Relaxed structures: ScHfPd6

In ScHfPd6, one Pd atom in 24 (next to 8 Pd and 4 Sc) was replaced by Co or Cu. All runs used one cell of 32 atoms, in which the atoms and the lattice relaxed.

ScHfPd6 (P4/mmm), relaxed in r2SCAN+rVV10:
{"group": "P4/mmm", "cell": {"a": 3.956, "c": 7.933}, "sites": [["Hf", "1b", 0, 0, 0.5], ["Pd", "1c", 0.5, 0.5, 0], ["Pd", "1d", 0.5, 0.5, 0.5], ["Pd", "4i", 0, 0.5, 0.2521], ["Sc", "1a", 0, 0, 0]]}

Co substituting for Pd (next to 8 Pd and 4 Sc) in ScHfPd6 (P4/mmm), 1 in 24, spin-polarized, relaxed in PBEsol:
{"group": "I4/mmm", "cell": {"a": 7.889, "c": 15.718}, "sites": [["Co", "2b", 0, 0, 0.5], ["Hf", "8f", 0.25, 0.25, 0.25], ["Pd", "2a", 0, 0, 0], ["Pd", "4c", 0, 0.5, 0], ["Pd", "4d", 0, 0.5, 0.25], ["Pd", "4e", 0, 0, 0.2511], ["Pd", "16n", 0, 0.2484, 0.3767], ["Pd", "16n", 0, 0.2501, 0.1261], ["Sc", "8h", 0.2493, 0.2493, 0.5]]}

Co substituting for Pd (next to 8 Pd and 4 Sc) in ScHfPd6 (P4/mmm), 1 in 24, spin-polarized, relaxed in r2SCAN+rVV10:
{"group": "I4/mmm", "cell": {"a": 7.934, "c": 15.715}, "sites": [["Co", "2b", 0, 0, 0.5], ["Hf", "8f", 0.25, 0.25, 0.25], ["Pd", "2a", 0, 0, 0], ["Pd", "4c", 0, 0.5, 0], ["Pd", "4d", 0, 0.5, 0.25], ["Pd", "4e", 0, 0, 0.2512], ["Pd", "16n", 0, 0.248, 0.3769], ["Pd", "16n", 0, 0.2503, 0.1265], ["Sc", "8h", 0.2459, 0.2459, 0]]}

Cu substituting for Pd (next to 8 Pd and 4 Sc) in ScHfPd6 (P4/mmm), 1 in 24, relaxed in r2SCAN:
{"group": "I4/mmm", "cell": {"a": 7.956, "c": 15.786}, "sites": [["Cu", "2b", 0, 0, 0.5], ["Hf", "8f", 0.25, 0.25, 0.25], ["Pd", "2a", 0, 0, 0], ["Pd", "4c", 0, 0.5, 0], ["Pd", "4d", 0, 0.5, 0.25], ["Pd", "4e", 0, 0, 0.2513], ["Pd", "16n", 0, 0.248, 0.3768], ["Pd", "16n", 0, 0.2502, 0.1265], ["Sc", "8h", 0.2472, 0.2472, 0]]}

Cu substituting for Pd (next to 8 Pd and 4 Sc) in ScHfPd6 (P4/mmm), 1 in 24, relaxed in PBEsol:
{"group": "I4/mmm", "cell": {"a": 7.902, "c": 15.685}, "sites": [["Cu", "2b", 0, 0, 0.5], ["Hf", "8f", 0.25, 0.25, 0.25], ["Pd", "2a", 0, 0, 0], ["Pd", "4c", 0, 0.5, 0], ["Pd", "4d", 0, 0.5, 0.25], ["Pd", "4e", 0, 0, 0.2512], ["Pd", "16n", 0, 0.2482, 0.3768], ["Pd", "16n", 0, 0.2502, 0.1262], ["Sc", "8h", 0.2474, 0.2474, 0]]}

Cu substituting for Pd (next to 8 Pd and 4 Sc) in ScHfPd6 (P4/mmm), 1 in 24, relaxed in r2SCAN+rVV10:
{"group": "I4/mmm", "cell": {"a": 7.923, "c": 15.722}, "sites": [["Cu", "2b", 0, 0, 0.5], ["Hf", "8f", 0.25, 0.25, 0.25], ["Pd", "2a", 0, 0, 0], ["Pd", "4c", 0, 0.5, 0], ["Pd", "4d", 0, 0.5, 0.25], ["Pd", "4e", 0, 0, 0.2512], ["Pd", "16n", 0, 0.248, 0.3769], ["Pd", "16n", 0, 0.2502, 0.1263], ["Sc", "8h", 0.2474, 0.2474, 0]]}
